Relaxed structures: BeSe

The amount of As in a sheet of BeSe was varied, by putting it in place of one Se atom in cells of 64, 36 and 16 atoms. In each cell the atoms and the in-plane lattice relaxed.

A sheet of BeSe, relaxed in r2SCAN (our DFT code):
4
Lattice="3.6531 0 0 -1.8266 3.1637 0 0 0 16.0753" pbc="T T F"
Se -0.913 2.636 6.522
Be 2.74 0.527 7.241
Be -0.913 2.636 8.834
Se 2.74 0.527 9.554

A sheet of BeSe, relaxed in PBEsol (our DFT code):
4
Lattice="3.6198 0 0 -1.8099 3.1348 0 0 0 16.0753" pbc="T T F"
Se -0.905 2.612 6.512
Be 2.715 0.522 7.269
Be -0.905 2.612 8.807
Se 2.715 0.522 9.563

A sheet of BeSe, relaxed in r2SCAN+D3(BJ) (GPAW):
4
Lattice="3.6433 0 0 -1.8217 3.1552 0 0 0 16.0753" pbc="T T F"
Se -0.911 2.629 6.516
Be 2.733 0.526 7.244
Be -0.911 2.629 8.831
Se 2.733 0.526 9.559

A sheet of BeSe, relaxed in HSE06 (VASP):
4
Lattice="3.6373 0 0 -1.8186 3.15 0 0 0 16.0753" pbc="T T F"
Se -0.909 2.625 6.523
Be 2.728 0.525 7.25
Be -0.909 2.625 8.826
Se 2.728 0.525 9.552

As substituting for Se in a sheet of BeSe, 3.12% As, relaxed in r2SCAN (our DFT code):
64
Lattice="14.5886 0 0 -7.2943 12.6341 0 0 0 16.0753" pbc="T T F"
As -0.912 2.632 6.363
Se 2.735 2.631 6.524
Se 6.383 2.63 6.528
Se 10.03 2.631 6.524
Se -2.734 5.791 6.524
Se 0.91 5.791 6.524
Se 4.558 5.79 6.53
Se 8.207 5.79 6.53
Se -4.557 8.95 6.528
Se -0.912 8.951 6.525
Se 2.734 8.95 6.528
Se 6.383 8.95 6.53
Se -6.381 12.109 6.524
Se -2.734 12.107 6.525
Se 0.91 12.107 6.525
Se 4.558 12.109 6.524
Be 2.733 0.528 7.247
Be 10.032 0.528 7.247
Be 13.677 0.57 7.248
Be 0.874 3.663 7.248
Be 11.891 3.663 7.248
Be -0.912 6.841 7.247
Be 6.382 0.524 7.251
Be 4.557 3.685 7.258
Be 8.208 3.685 7.258
Be 2.734 6.842 7.258
Be 6.382 6.843 7.255
Be 10.031 6.842 7.258
Be -2.733 10.003 7.251
Be 0.91 10.003 7.251
Be 4.56 10.004 7.258
Be 8.205 10.004 7.258
Be -0.912 2.632 8.638
Be 2.72 2.638 8.825
Be 6.383 2.63 8.838
Be 10.045 2.638 8.825
Be -2.732 5.774 8.825
Be 0.909 5.774 8.825
Be 4.557 5.79 8.84
Be 8.208 5.79 8.84
Be -0.912 8.944 8.837
Be -4.557 8.95 8.838
Be 2.733 8.95 8.838
Be 6.383 8.951 8.84
Be -6.395 12.118 8.825
Be -2.74 12.11 8.837
Be 0.916 12.11 8.837
Be 4.571 12.118 8.825
Se 2.731 0.529 9.558
Se 6.383 0.526 9.562
Se 10.034 0.529 9.558
Se 13.677 0.54 9.559
Se 0.9 3.678 9.559
Se 4.556 3.686 9.563
Se 8.209 3.686 9.563
Se 11.865 3.678 9.559
Se -0.912 6.839 9.558
Se 2.735 6.841 9.563
Se 6.382 6.843 9.565
Se 10.03 6.841 9.563
Se -2.735 10.002 9.562
Se 0.911 10.002 9.562
Se 4.561 10.004 9.563
Se 8.204 10.004 9.563

As substituting for Se in a sheet of BeSe, 3.12% As, relaxed in PBEsol (our DFT code):
64
Lattice="14.4507 0 0 -7.2254 12.5147 0 0 0 16.0753" pbc="T T F"
As -0.903 2.607 6.351
Se 2.707 2.607 6.515
Se 6.322 2.606 6.519
Se 9.938 2.607 6.515
Se -2.708 5.733 6.515
Se 0.902 5.733 6.515
Se 4.515 5.735 6.521
Se 8.13 5.735 6.521
Se -4.514 8.865 6.519
Se -0.903 8.865 6.515
Se 2.708 8.865 6.519
Se 6.322 8.866 6.521
Se -6.324 11.996 6.515
Se -2.709 11.993 6.515
Se 0.902 11.993 6.515
Se 4.517 11.996 6.515
Be 2.706 0.523 7.275
Be 6.322 0.519 7.279
Be 9.938 0.523 7.275
Be 13.548 0.569 7.276
Be 0.862 3.626 7.276
Be 4.513 3.649 7.286
Be 8.132 3.649 7.286
Be 11.783 3.626 7.276
Be -0.903 6.775 7.275
Be 2.707 6.777 7.286
Be 6.322 6.779 7.284
Be 9.938 6.777 7.286
Be -2.707 9.909 7.279
Be 0.901 9.909 7.279
Be 4.516 9.911 7.286
Be 8.128 9.911 7.286
Be -0.903 2.607 8.623
Be 2.693 2.614 8.798
Be 6.322 2.606 8.809
Be 9.951 2.614 8.798
Be -2.707 5.719 8.798
Be 0.901 5.719 8.798
Be 4.514 5.735 8.811
Be 8.13 5.735 8.811
Be -4.515 8.865 8.809
Be -0.903 8.859 8.808
Be 2.708 8.865 8.809
Be 6.322 8.867 8.811
Be -6.336 12.004 8.798
Be -2.714 11.996 8.808
Be 0.908 11.996 8.808
Be 4.529 12.004 8.798
Se 2.705 0.524 9.566
Se 6.322 0.521 9.57
Se 9.939 0.524 9.566
Se 13.548 0.538 9.569
Se 0.889 3.642 9.569
Se 11.756 3.642 9.569
Se 4.513 3.65 9.573
Se 8.132 3.65 9.573
Se -0.903 6.774 9.566
Se 2.708 6.776 9.573
Se 6.322 6.779 9.575
Se 9.936 6.776 9.573
Se -2.709 9.908 9.57
Se 0.903 9.908 9.57
Se 4.518 9.91 9.573
Se 8.127 9.91 9.573

As substituting for Se in a sheet of BeSe, 3.12% As, relaxed in HSE06 (VASP):
64
Lattice="14.5267 0 0 -7.2634 12.5805 0 0 0 16.0753" pbc="T T F"
As -0.908 2.621 6.358
Se 2.721 2.619 6.526
Se 6.355 2.619 6.529
Se 9.99 2.619 6.526
Se -2.721 5.764 6.526
Se 0.905 5.764 6.526
Se 4.538 5.765 6.53
Se 8.173 5.765 6.53
Se -4.538 8.912 6.529
Se -0.908 8.912 6.527
Se 2.722 8.912 6.529
Se 6.355 8.913 6.53
Se -6.356 12.06 6.526
Se -2.723 12.056 6.527
Se 0.907 12.056 6.527
Se 4.54 12.06 6.526
Be 2.722 0.525 7.257
Be 6.355 0.522 7.26
Be 9.989 0.525 7.257
Be 13.619 0.561 7.263
Be 0.876 3.651 7.263
Be 4.538 3.669 7.266
Be 8.173 3.669 7.266
Be 11.834 3.651 7.263
Be -0.908 6.812 7.257
Be 2.723 6.813 7.266
Be 6.355 6.814 7.262
Be 9.988 6.813 7.266
Be -2.722 9.961 7.26
Be 0.906 9.961 7.26
Be 4.54 9.961 7.266
Be 8.17 9.961 7.266
Be -0.908 2.621 8.634
Be 2.709 2.626 8.817
Be 6.355 2.618 8.828
Be 10.002 2.626 8.817
Be -2.72 5.751 8.817
Be 0.904 5.751 8.817
Be 4.538 5.765 8.829
Be 8.173 5.765 8.829
Be -4.537 8.912 8.828
Be -0.908 8.907 8.829
Be 2.722 8.912 8.828
Be 6.355 8.913 8.829
Be -6.367 12.067 8.817
Be -2.728 12.059 8.829
Be 0.912 12.059 8.829
Be 4.551 12.067 8.817
Se 2.72 0.526 9.556
Se 6.355 0.524 9.56
Se 9.991 0.526 9.556
Se 13.619 0.539 9.558
Se 0.895 3.662 9.558
Se 4.537 3.67 9.56
Se 8.174 3.67 9.56
Se 11.816 3.662 9.558
Se -0.908 6.81 9.556
Se 2.723 6.812 9.56
Se 6.355 6.814 9.562
Se 9.988 6.812 9.56
Se -2.724 9.96 9.56
Se 0.908 9.96 9.56
Se 4.542 9.961 9.56
Se 8.169 9.961 9.56

As substituting for Se in a sheet of BeSe, 5.56% As, relaxed in r2SCAN (our DFT code):
36
Lattice="10.9257 0 0 -5.4629 9.462 0 0 0 16.0753" pbc="T T F"
As -0.91 2.628 6.369
Se 2.731 2.627 6.528
Se 6.374 2.627 6.528
Se -2.73 5.783 6.528
Se 0.909 5.783 6.528
Se 4.552 5.782 6.535
Se -4.551 8.937 6.528
Se -0.91 8.936 6.525
Se 2.73 8.937 6.528
Be 2.732 0.525 7.254
Be 6.373 0.525 7.254
Be 10.015 0.566 7.261
Be 0.876 3.659 7.261
Be 4.552 3.68 7.27
Be 8.229 3.659 7.261
Be -0.91 6.834 7.254
Be 2.732 6.833 7.27
Be 6.373 6.833 7.27
Be -0.91 2.628 8.647
Be 2.72 2.632 8.83
Be 6.385 2.632 8.83
Be -2.729 5.77 8.83
Be 0.908 5.77 8.83
Be 4.552 5.782 8.845
Be -4.561 8.944 8.83
Be -0.91 8.936 8.838
Be 2.74 8.944 8.83
Se 2.73 0.527 9.563
Se 6.375 0.527 9.563
Se 10.015 0.537 9.566
Se 0.9 3.674 9.566
Se 4.552 3.68 9.57
Se 8.205 3.674 9.566
Se -0.91 6.832 9.563
Se 2.732 6.833 9.57
Se 6.373 6.833 9.57

As substituting for Se in a sheet of BeSe, 5.56% As, relaxed in PBEsol (our DFT code):
36
Lattice="10.8214 0 0 -5.4107 9.3716 0 0 0 16.0753" pbc="T T F"
As -0.902 2.603 6.357
Se 2.703 2.603 6.519
Se 6.315 2.603 6.519
Se -2.704 5.725 6.519
Se 0.9 5.725 6.519
Se 4.509 5.727 6.526
Se -4.51 8.853 6.519
Se -0.902 8.851 6.514
Se 2.706 8.853 6.519
Be 2.705 0.521 7.281
Be 6.313 0.521 7.281
Be 9.92 0.564 7.289
Be 0.864 3.623 7.289
Be 4.509 3.643 7.296
Be 8.153 3.623 7.289
Be -0.902 6.768 7.281
Be 2.704 6.769 7.296
Be 6.314 6.769 7.296
Be -0.902 2.603 8.631
Be 2.694 2.608 8.802
Be 6.324 2.608 8.802
Be -2.704 5.714 8.802
Be 0.9 5.714 8.802
Be 4.509 5.727 8.816
Be -4.519 8.859 8.802
Be -0.902 8.851 8.807
Be 2.716 8.859 8.802
Se 2.704 0.522 9.571
Se 6.314 0.522 9.571
Se 9.92 0.535 9.577
Se 0.889 3.637 9.577
Se 4.509 3.645 9.579
Se 8.129 3.637 9.577
Se -0.902 6.766 9.571
Se 2.706 6.768 9.579
Se 6.312 6.768 9.579

As substituting for Se in a sheet of BeSe, 5.56% As, relaxed in HSE06 (VASP):
36
Lattice="10.8769 0 0 -5.4385 9.4197 0 0 0 16.0753" pbc="T T F"
As -0.906 2.617 6.364
Se 2.717 2.615 6.529
Se 6.348 2.615 6.529
Se -2.716 5.755 6.529
Se 0.903 5.755 6.529
Se 4.532 5.756 6.534
Se -4.532 8.9 6.529
Se -0.906 8.896 6.527
Se 2.719 8.9 6.529
Be 2.72 0.523 7.264
Be 6.344 0.523 7.264
Be 9.971 0.556 7.277
Be 0.878 3.647 7.277
Be 8.186 3.647 7.277
Be 4.532 3.664 7.278
Be -0.906 6.804 7.264
Be 2.72 6.803 7.278
Be 6.344 6.803 7.278
Be -0.906 2.617 8.641
Be 2.708 2.62 8.82
Be 6.356 2.62 8.82
Be -2.716 5.745 8.82
Be 0.903 5.745 8.82
Be 4.532 5.756 8.832
Be -4.54 8.905 8.82
Be -0.906 8.896 8.828
Be 2.727 8.905 8.82
Se 2.718 0.524 9.562
Se 6.347 0.524 9.562
Se 9.971 0.536 9.565
Se 0.895 3.657 9.565
Se 4.532 3.664 9.567
Se 8.169 3.657 9.565
Se -0.906 6.801 9.562
Se 2.72 6.802 9.567
Se 6.344 6.802 9.567

As substituting for Se in a sheet of BeSe, 12.5% As, relaxed in r2SCAN (our DFT code):
16
Lattice="7.2516 0 0 -3.6258 6.28 0 0 0 16.0753" pbc="T T F"
As -0.906 2.617 6.376
Se 2.719 2.615 6.53
Se -2.718 5.758 6.53
Se 0.905 5.758 6.53
Be 2.719 0.523 7.269
Be 6.345 0.55 7.301
Be 0.883 3.65 7.301
Be 4.555 3.65 7.301
Be -0.906 2.617 8.662
Be 2.719 2.621 8.829
Be -2.723 5.755 8.829
Be 0.91 5.755 8.829
Se 2.719 0.523 9.574
Se 6.345 0.531 9.581
Se 0.9 3.66 9.581
Se 4.538 3.66 9.581

As substituting for Se in a sheet of BeSe, 12.5% As, relaxed in PBEsol (our DFT code):
16
Lattice="7.1764 0 0 -3.5882 6.2149 0 0 0 16.0753" pbc="T T F"
As -0.897 2.59 6.364
Se 2.691 2.59 6.52
Se -2.691 5.697 6.52
Se 0.897 5.697 6.52
Be 2.691 0.518 7.297
Be 6.279 0.547 7.326
Be 0.872 3.611 7.326
Be 4.511 3.611 7.326
Be -0.897 2.59 8.646
Be 2.691 2.595 8.8
Be -2.696 5.694 8.8
Be 0.902 5.694 8.8
Se 2.691 0.518 9.582
Se 6.279 0.527 9.592
Se 0.889 3.621 9.592
Se 4.493 3.621 9.592

As substituting for Se in a sheet of BeSe, 12.5% As, relaxed in r2SCAN+D3(BJ) (GPAW):
16
Lattice="7.2297 0 0 -3.6149 6.2611 0 0 0 16.0753" pbc="T T F"
As -0.904 2.609 6.369
Se 2.711 2.608 6.525
Se -2.71 5.74 6.525
Se 0.903 5.74 6.525
Be 2.711 0.522 7.273
Be 6.326 0.549 7.304
Be 0.88 3.639 7.304
Be 4.542 3.639 7.304
Be -0.904 2.609 8.66
Be 2.711 2.614 8.826
Be -2.715 5.737 8.826
Be 0.908 5.737 8.826
Se 2.711 0.522 9.579
Se 6.326 0.53 9.586
Se 0.896 3.648 9.586
Se 4.526 3.648 9.586

As substituting for Se in a sheet of BeSe, 12.5% As, relaxed in HSE06 (VASP):
16
Lattice="7.2152 0 0 -3.6076 6.2486 0 0 0 16.0753" pbc="T T F"
As -0.902 2.604 6.37
Se 2.706 2.602 6.53
Se -2.704 5.729 6.53
Se 0.9 5.729 6.53
Be 2.706 0.521 7.279
Be 6.313 0.543 7.312
Be 0.883 3.634 7.312
Be 4.529 3.634 7.312
Be -0.902 2.604 8.657
Be 2.706 2.608 8.82
Be -2.709 5.726 8.82
Be 0.906 5.726 8.82
Se 2.706 0.521 9.572
Se 6.313 0.529 9.579
Se 0.895 3.641 9.579
Se 4.517 3.641 9.579
